Relaxed structures: Sn2SSe

Biaxial strain was applied to a sheet of Sn2SSe in its plane. Positive strain is tensile. Only the atoms relaxed in the strained cells.

A sheet of Sn2SSe, +0.75% biaxial strain in its plane, relaxed in PBEsol (VASP):
4
Lattice="4.1685 0 0 0 4.2572 0 0 0 15.9796" pbc="T T F"
Sn 0 0.583 6.626
S 2.084 3.034 6.812
Se 0 0.882 9.296
Sn 2.084 2.872 9.367

A sheet of Sn2SSe, +1.5% biaxial strain in its plane, relaxed in PBEsol (VASP):
4
Lattice="4.1995 0 0 0 4.2889 0 0 0 15.9796" pbc="T T F"
Sn 0 0.57 6.632
S 2.1 3.074 6.811
Se 0 0.903 9.297
Sn 2.1 2.879 9.361

A sheet of Sn2SSe, +2.25% biaxial strain in its plane, relaxed in PBEsol (VASP):
4
Lattice="4.2305 0 0 0 4.3205 0 0 0 15.9796" pbc="T T F"
Sn 0 0.558 6.636
S 2.115 3.113 6.812
Se 0 0.923 9.297
Sn 2.115 2.886 9.357
